RhIr2Mg3 (P4/mmm)

RhIr2Mg3 was derived from RhNi2Zn3 (P4/mmm) by replacing Zn by Mg, then replacing Ni by Ir.

How was it computed?
The geometry is from r2SCAN (our DFT code, 500 eV cutoff) under symmetry constraints. Single-point runs followed with RPA@r2SCAN (VASP). Values from the hybrid HSE06 (our DFT code) and PBEsol (our DFT code) follow a separate relaxation.

Computing times, on virtual CPUs of a shared AMD EPYC server
Method | k-points | One run
r2SCAN (our DFT code) | 13×13×5 | 42 s on 1 CPU
PBEsol (our DFT code) | 13×13×5 | 28 s on 1 CPU
TPSS (VASP) | 13×13×5 | not given
MS-B86bl (VASP) | 13×13×5 | not given
HSE06 (our DFT code) | 11×11×4 | 39 s on 6 CPUs
RPA@r2SCAN (VASP) | n/a | not given
One run is the wall time to compute the 6-atom cell from scratch, at fixed geometry with those k-points, plus any analysis of its bands, orbitals and charges, which differs between methods. The RPA's time for a cell covers about twenty starts of its program, on the primitive cell and several k-meshes, which count as one run.

The RPA's numerical error is about 5 meV per atom in a crystal with a clear gap and 15 in one without, or at times three times that, so it doesn't resolve smaller differences. HSE06 tends to make a metal's bands too wide and its moments too large, so a GGA is often nearer to measurement. The density of states is a broadened average over interpolated bands, and can be 20% or more from the value at the Fermi level itself.

What does the calculation predict?
Property | r2SCAN | HSE06 | PBEsol | RPA@r2SCAN
Formation energy (eV/atom) | −0.348 | −0.426 | −0.239 | −0.310
Volume per atom (Å³) | 14.76 | 14.68 | 14.65 | n/a
Bulk modulus (GPa) | n/a | 148 | 146 | n/a
Density of states at E_F (states/eV per atom) | 0.65 | 0.36 | 0.77 | n/a
Shear modulus (GPa) | n/a | 82 | 63 | n/a
Debye temperature from elasticity (K) | n/a | 377 | 333 | n/a
Highest phonon at Γ (cm⁻¹) | 328 | 343 | 329 | n/a

It has no band gap in r2SCAN, and the states at the Fermi level are mainly Ir d and Rh d. It has none in HSE06 either.

What is known of its stability?
At 0 K, r2SCAN finds no imaginary vibration at the zone centre.

Where are the atoms?
The crystal is tetragonal (P4/mmm). Its primitive cell in extended XYZ format, in Å:
6
Lattice="3.0856 0 0 0 3.0856 0 0 0 9.3005" pbc="T T T"
Ir 0 0 3.09
Ir 0 0 6.211
Mg 1.543 1.543 4.65
Mg 1.543 1.543 1.546
Mg 1.543 1.543 7.755
Rh 0 0 0